Crystal record: Hf3NbTi4Si8 (Pmm2)

Hf3NbTi4Si8 was built from Zr3NbTi4Si8 (Pmm2; itself made from TiSi by substitution) by replacing Zr by Hf.

The geometry is from PBE (VASP, 450 eV cutoff) under symmetry constraints. Single-point runs followed with r2SCAN (VASP). Values from the machine-learned potential PET-OMat-S follow a separate relaxation.

Computing times, on virtual CPUs of a shared server
Method | k-points | One run
PBE (VASP) | 8×4×3 | 4 min on 2 CPUs
r2SCAN (VASP) | 8×4×3 | 4.1 min on 4 CPUs
PET-OMat-S | n/a | under 1 s on 1 CPU
One run is the wall time to compute the 16-atom cell from scratch, at fixed geometry with those k-points, plus any analysis of its bands, orbitals and charges, which differs between methods.

A machine-learned potential finds that this structure, once disturbed, distorts and gains at least 291 meV per atom. The density of states is a broadened average over interpolated bands, and can be 20% or more from the value at the Fermi level itself.

The crystal is orthorhombic (Pmm2). Its primitive cell in POSCAR format:
Hf3NbTi4Si8
1.0
-3.7256 0 0
0 -7.6151 0
0 0 8.9696
Si Ti Hf Nb
8 4 3 1
Direct
0 0.7374 0.2717
0 0.2626 0.2717
0.5 0.261 0.022
0.5 0.739 0.022
0 0.7448 0.7781
0 0.2552 0.7781
0.5 0.2561 0.5295
0.5 0.7439 0.5295
0 0.5 0.0226
0.5 0.5 0.2752
0.5 0.5 0.7775
0.5 0 0.7756
0.5 0 0.2736
0 0 0.0173
0 0 0.5318
0 0.5 0.5297

Method | Formation energy (eV/atom) | Volume per atom (Å³) | Density of states within 0.4 eV of E_F (states/eV per atom)
PBE | −0.462 | 15.90 | 0.57
PET-OMat-S | −0.465 | 16.10 | n/a
r2SCAN | n/a | n/a | 0.51

It has no band gap in PBE, and the states at the Fermi level are mainly Ti d and Hf d.

At 0 K, PET-OMat-S finds it unstable, with imaginary vibration at the zone centre (down to 78i cm⁻¹).